V2CoP2 (Pnnm)

The starting structure is that of V2IrB2 (Pnnm), with Ir replaced by Co, and B replaced by P.

Method
VASP relaxed the atoms and the lattice in PBE, with PBE PAW potentials (P, V_pv, Co), a 520 eV cutoff, Gaussian smearing of 0.1 eV and 4×3×8 k-points along the computed cell's own vectors. The spins are collinear and spin–orbit coupling is left out, so no moment has an orbital part. An atom's moment is the part within a sphere round it, so the atoms' moments needn't add up to the cell's.

Computing times, on virtual CPUs of a shared Intel Xeon server
Method | k-points | Work | Runs | Total CPU time
PBE (VASP) | 4×3×8 | 1 cell of 20 atoms, relaxed | 7 | 4.1 h
A total includes any relaxation, mostly from another method's geometry, and further runs for band edges, spin states, other properties or references, whose cells and meshes can differ.

The PBE formation energy is against the pure elements, each relaxed by the same method, and has no fitted corrections. In a test on known compounds, such values lay typically 0.05 eV per atom from measured enthalpies, and over 0.18 in one case of ten. It doesn't show whether the crystal is stable against other compounds.

Structure
The crystal is orthorhombic, Pnnm (No. 58), with a = 7.280 Å, b = 10.420 Å, c = 3.267 Å. These and the sites are of the conventional cell, and the computed one has 20 atoms.

Element | Site | Position | Spin moment in PBE (μB)
P | 4g | 0.6540, 0.0354, 0 | 0.00
P | 4g | 0.6445, 0.2671, 0 | 0.00
V | 4g | 0.3311, 0.3500, 0 | 0.00
V | 4g | 0.0406, 0.6399, 0 | 0.00
Co | 4g | 0.1308, 0.1012, 0 | 0.00

Results
Property | Method and value
Net spin moment of the 20-atom cell | PBE gives 0.00 μB
Formation energy | PBE gives −0.525 eV/atom
Volume | PBE gives 12.39 Å³ per atom

In PBE the state given has no atom with a moment of 0.1 μB or more, and no gap or one of under 0.1 eV. Its spins started with sizes of 2.5 μB on V and 2.5 μB on Co. The crystal was first relaxed from a start with parallel spins, and two other patterns of signs were then tried at that geometry. Both ended with much the same moments as the first. An order that wasn't tried may lie lower. The relaxation kept the symmetry of the atoms and their starting spins. Any distortions of under 0.02 Å were then averaged out.